Relaxed structures: InGa3O6

One point defect at a time was put into InGa3O6: Ga vacancy (site 2 of 3); F interstitial. The perfect cell has 40 atoms. Its lattice was held, and the atoms relaxed.

A neutral F interstitial in InGa3O6 (R3), 40-atom cell, spin-polarized, relaxed in PBEsol (Quantum ESPRESSO):
{"group": "R3", "cell": {"a": 10.258, "c": 13.679}, "sites": [["F", "3a", 0, 0, 0.5121], ["Ga", "3a", 0, 0, 0.353], ["Ga", "3a", 0, 0, 0.6497], ["Ga", "3a", 0, 0, 0.858], ["Ga", "9b", 0.0008, 0.4979, 0.6429], ["Ga", "9b", 0.0038, 0.5015, 0.8568], ["Ga", "9b", 0.1649, 0.8296, 0.687], ["In", "3a", 0, 0, 0.136], ["In", "9b", 0.1648, 0.8309, 0.4707], ["O", "9b", 0.0006, 0.8459, 0.2519], ["O", "9b", 0.004, 0.8094, 0.5963], ["O", "9b", 0.0049, 0.3502, 0.2507], ["O", "9b", 0.0118, 0.1946, 0.081], ["O", "9b", 0.0152, 0.6475, 0.7506], ["O", "9b", 0.0171, 0.1531, 0.7489], ["O", "9b", 0.1703, 0.676, 0.5869], ["O", "9b", 0.1712, 0.4786, 0.0732]]}
